Relaxed structures: AgRh5Se8

One point defect at a time was put into AgRh5Se8: Rh vacancy (4-fold site); Rh vacancy (6-fold site). The perfect cell has 28 atoms. Its lattice was held, and the atoms relaxed.

AgRh5Se8 (I-4m2), relaxed in r2SCAN:
{"group": "I-4m2", "cell": {"a": 7.385, "c": 10.444}, "sites": [["Ag", "2a", 0, 0, 0], ["Rh", "2d", 0, 0.5, 0.75], ["Rh", "8i", 0, 0.252, 0.374], ["Se", "8i", 0, 0.2317, 0.6166], ["Se", "8i", 0, 0.2797, 0.1398]]}

AgRh5Se8 (I-4m2), relaxed in PBEsol:
{"group": "I-4m2", "cell": {"a": 7.314, "c": 10.343}, "sites": [["Ag", "2a", 0, 0, 0], ["Rh", "2d", 0, 0.5, 0.75], ["Rh", "8i", 0, 0.2505, 0.3748], ["Se", "8i", 0, 0.2321, 0.6165], ["Se", "8i", 0, 0.2794, 0.1397]]}

AgRh5Se8 (I-4m2), relaxed in r2SCAN+SOC:
{"group": "I-4m2", "cell": {"a": 7.387, "c": 10.446}, "sites": [["Ag", "2a", 0, 0, 0], ["Rh", "2d", 0, 0.5, 0.75], ["Rh", "8i", 0, 0.2518, 0.3741], ["Se", "8i", 0, 0.2317, 0.6165], ["Se", "8i", 0, 0.2797, 0.1398]]}

A neutral Rh vacancy (4-fold site) in AgRh5Se8 (I-4m2), 28-atom cell, relaxed in r2SCAN:
{"group": "P-4m2", "cell": {"a": 7.385, "c": 10.444}, "sites": [["Ag", "2g", 0, 0.5, 0.2485], ["Rh", "1c", 0.5, 0.5, 0.5], ["Rh", "4j", 0, 0.2516, 0.6229], ["Rh", "4k", 0.2482, 0.5, 0.8721], ["Se", "4j", 0, 0.2193, 0.3877], ["Se", "4j", 0, 0.2722, 0.8613], ["Se", "4k", 0.2322, 0.5, 0.6321], ["Se", "4k", 0.2787, 0.5, 0.1081]]}

A neutral Rh vacancy (4-fold site) in AgRh5Se8 (I-4m2), 28-atom cell, relaxed in PBEsol:
{"group": "P-4m2", "cell": {"a": 7.314, "c": 10.343}, "sites": [["Ag", "2g", 0, 0.5, 0.2491], ["Rh", "1c", 0.5, 0.5, 0.5], ["Rh", "4j", 0, 0.2532, 0.6242], ["Rh", "4k", 0.2465, 0.5, 0.8721], ["Se", "4j", 0, 0.2199, 0.3886], ["Se", "4j", 0, 0.2701, 0.8628], ["Se", "4k", 0.2331, 0.5, 0.6326], ["Se", "4k", 0.2796, 0.5, 0.1091]]}

A neutral Rh vacancy (4-fold site) in AgRh5Se8 (I-4m2), 28-atom cell, relaxed in r2SCAN+SOC:
{"group": "P-4m2", "cell": {"a": 7.387, "c": 10.446}, "sites": [["Ag", "2g", 0, 0.5, 0.2486], ["Rh", "1c", 0.5, 0.5, 0.5], ["Rh", "4j", 0, 0.2519, 0.623], ["Rh", "4k", 0.2483, 0.5, 0.872], ["Se", "4j", 0, 0.2193, 0.3877], ["Se", "4j", 0, 0.2724, 0.8613], ["Se", "4k", 0.2323, 0.5, 0.6322], ["Se", "4k", 0.2787, 0.5, 0.1082]]}

A neutral Rh vacancy (6-fold site) in AgRh5Se8 (I-4m2), 28-atom cell, relaxed in r2SCAN:
27
Lattice="0 -5.2218 -5.2218 0 -5.2218 5.2218 -10.4436 0 0" pbc="T T T"
Rh -6.494 -3.96 -3.855
Se -8.958 -3.778 -3.737
Se -3.791 -6.683 -1.579
Rh -1.361 -6.514 -1.38
Se -6.63 -3.823 -1.399
Se -8.958 -1.485 -1.444
Rh -9.098 -3.927 -1.295
Rh -6.494 -1.367 -1.261
Se -9.257 -6.454 -1.199
Se -1.18 -3.994 -1.228
Ag -5.089 -5.306 0.084
Se -3.999 -9.124 1.195
Se -1.224 -6.394 1.172
Se -9.257 -4.023 1.232
Se -6.572 -1.232 1.232
Rh -9.122 -6.555 1.334
Rh -1.361 -3.842 1.293
Se -1.489 -1.409 1.409
Se -6.673 -6.724 1.502
Se -3.791 -3.643 1.461
Rh -2.639 -7.811 2.589
Rh -7.816 -2.63 2.63
Se -1.48 -3.736 3.736
Se -3.999 -6.417 3.903
Rh -3.913 -3.917 3.917
Se -6.449 -4.059 4.059
Ag -10.426 -5.209 5.209

A neutral Rh vacancy (6-fold site) in AgRh5Se8 (I-4m2), 28-atom cell, relaxed in PBEsol:
27
Lattice="0 -5.1717 -5.1717 0 -5.1717 5.1717 -10.3433 0 0" pbc="T T T"
Rh -6.413 -3.95 -3.812
Se -8.863 -3.744 -3.705
Se -3.777 -6.607 -1.592
Rh -1.352 -6.44 -1.379
Se -6.56 -3.798 -1.374
Se -8.863 -1.466 -1.428
Rh -9.012 -3.897 -1.274
Se -9.185 -6.392 -1.197
Se -1.171 -3.955 -1.217
Rh -6.413 -1.36 -1.222
Ag -5.05 -5.264 0.093
Se -1.211 -6.312 1.141
Se -3.941 -9.058 1.185
Se -9.185 -3.975 1.22
Se -6.47 -1.245 1.245
Rh -9.038 -6.48 1.308
Rh -1.352 -3.793 1.269
Se -3.777 -3.58 1.436
Se -1.548 -1.362 1.362
Se -6.599 -6.675 1.503
Rh -2.59 -7.728 2.556
Rh -7.752 -2.623 2.623
Se -1.464 -3.697 3.697
Se -3.941 -6.357 3.887
Rh -3.878 -3.881 3.881
Se -6.376 -4.028 4.028
Ag -10.323 -5.157 5.157

A neutral Rh vacancy (6-fold site) in AgRh5Se8 (I-4m2), 28-atom cell, relaxed in r2SCAN+SOC:
27
Lattice="0 -5.2232 -5.2232 0 -5.2232 5.2232 -10.4464 0 0" pbc="T T T"
Rh -6.496 -3.961 -3.858
Se -8.961 -3.779 -3.738
Se -3.79 -6.684 -1.574
Rh -1.36 -6.517 -1.378
Se -6.633 -3.823 -1.401
Se -8.961 -1.485 -1.444
Rh -9.102 -3.928 -1.295
Rh -6.496 -1.365 -1.262
Se -9.259 -6.455 -1.2
Se -1.181 -3.996 -1.228
Ag -5.095 -5.306 0.082
Se -4.001 -9.127 1.195
Se -1.224 -6.397 1.173
Se -9.259 -4.024 1.231
Se -6.572 -1.231 1.231
Rh -9.125 -6.557 1.333
Rh -1.36 -3.846 1.294
Se -1.488 -1.411 1.411
Se -6.675 -6.725 1.501
Se -3.79 -3.649 1.461
Rh -2.641 -7.814 2.59
Rh -7.818 -2.629 2.629
Se -1.48 -3.738 3.738
Se -4.001 -6.419 3.903
Rh -3.914 -3.918 3.918
Se -6.45 -4.058 4.058
Ag -10.428 -5.212 5.212
